Relaxed structures: BaPtSb

One point defect at a time was put into BaPtSb: Sb vacancy; Pt vacancy; Sb interstitial. The perfect cell has 24 atoms. Its lattice was held, and the atoms relaxed.

A neutral Sb vacancy in BaPtSb (P-6m2), 24-atom cell, relaxed in r2SCAN (VASP):
{"group": "P-6m2", "cell": {"a": 9.135, "c": 9.911}, "sites": [["Ba", "2i", "2/3", "1/3", 0.2498], ["Ba", "6n", 0.1649, 0.3299, 0.2473], ["Pt", "1c", "1/3", "2/3", 0], ["Pt", "1d", "1/3", "2/3", 0.5], ["Pt", "3j", 0.3586, 0.1793, 0], ["Pt", "3k", 0.3344, 0.1672, 0.5], ["Sb", "1b", 0, 0, 0.5], ["Sb", "3j", 0.0093, 0.5046, 0], ["Sb", "3k", 0.0016, 0.5008, 0.5]]}

A neutral Sb vacancy in BaPtSb (P-6m2), 24-atom cell, relaxed in PBE (GPAW):
{"group": "P-6m2", "cell": {"a": 9.201, "c": 9.947}, "sites": [["Ba", "2i", "2/3", "1/3", 0.2504], ["Ba", "6n", 0.1652, 0.3304, 0.2474], ["Pt", "1c", "1/3", "2/3", 0], ["Pt", "1d", "1/3", "2/3", 0.5], ["Pt", "3j", 0.3564, 0.1782, 0], ["Pt", "3k", 0.3343, 0.1671, 0.5], ["Sb", "1b", 0, 0, 0.5], ["Sb", "3j", 0.0084, 0.5042, 0], ["Sb", "3k", 0.0016, 0.5008, 0.5]]}

A neutral Pt vacancy in BaPtSb (P-6m2), 24-atom cell, relaxed in r2SCAN (VASP):
{"group": "P-6m2", "cell": {"a": 9.135, "c": 9.911}, "sites": [["Ba", "2h", "1/3", "2/3", 0.2488], ["Ba", "6n", 0.3346, 0.1673, 0.2486], ["Pt", "1b", 0, 0, 0.5], ["Pt", "3j", 0.5, 0, 0], ["Pt", "3k", 0.5002, 0.0003, 0.5], ["Sb", "1e", "2/3", "1/3", 0], ["Sb", "1f", "2/3", "1/3", 0.5], ["Sb", "3j", 0.1685, 0.337, 0], ["Sb", "3k", 0.1666, 0.3333, 0.5]]}

A neutral Pt vacancy in BaPtSb (P-6m2), 24-atom cell, relaxed in PBE (GPAW):
{"group": "P-6m2", "cell": {"a": 9.201, "c": 9.947}, "sites": [["Ba", "2h", "1/3", "2/3", 0.2483], ["Ba", "6n", 0.3347, 0.1673, 0.2486], ["Pt", "1b", 0, 0, 0.5], ["Pt", "3j", 0.0003, 0.5002, 0], ["Pt", "3k", 0.5001, 0.0003, 0.5], ["Sb", "1e", "2/3", "1/3", 0], ["Sb", "1f", "2/3", "1/3", 0.5], ["Sb", "3j", 0.1679, 0.3358, 0], ["Sb", "3k", "1/6", 0.3333, 0.5]]}

A neutral Sb interstitial in BaPtSb (P-6m2), 24-atom cell, relaxed in r2SCAN (VASP):
{"group": "P3m1", "cell": {"a": 9.135, "c": 9.911}, "sites": [["Ba", "1c", "2/3", "1/3", 0.4951], ["Ba", "1c", "2/3", "1/3", 0.9647], ["Ba", "3d", 0.1479, 0.2959, 0.4887], ["Ba", "3d", 0.1671, 0.3343, 0.9885], ["Pt", "1b", "1/3", "2/3", 0.5165], ["Pt", "1b", "1/3", "2/3", 0.7819], ["Pt", "3d", 0.3262, 0.1631, 0.2501], ["Pt", "3d", 0.3345, 0.1672, 0.7377], ["Sb", "1a", 0, 0, 0.2142], ["Sb", "1a", 0, 0, 0.7595], ["Sb", "1b", "1/3", "2/3", 0.2623], ["Sb", "3d", 0.005, 0.5025, 0.7321], ["Sb", "3d", 0.515, 0.0301, 0.2214]]}

A neutral Sb interstitial in BaPtSb (P-6m2), 24-atom cell, relaxed in PBE (GPAW):
{"group": "P3m1", "cell": {"a": 9.201, "c": 9.947}, "sites": [["Ba", "1c", "2/3", "1/3", 0.4955], ["Ba", "1c", "2/3", "1/3", 0.9637], ["Ba", "3d", 0.1472, 0.2944, 0.489], ["Ba", "3d", 0.167, 0.3341, 0.988], ["Pt", "1b", "1/3", "2/3", 0.5193], ["Pt", "1b", "1/3", "2/3", 0.7855], ["Pt", "3d", 0.326, 0.163, 0.2492], ["Pt", "3d", 0.3346, 0.1673, 0.7371], ["Sb", "1a", 0, 0, 0.2133], ["Sb", "1a", 0, 0, 0.7597], ["Sb", "1b", "1/3", "2/3", 0.2634], ["Sb", "3d", 0.0059, 0.5029, 0.7315], ["Sb", "3d", 0.5146, 0.0291, 0.2217]]}
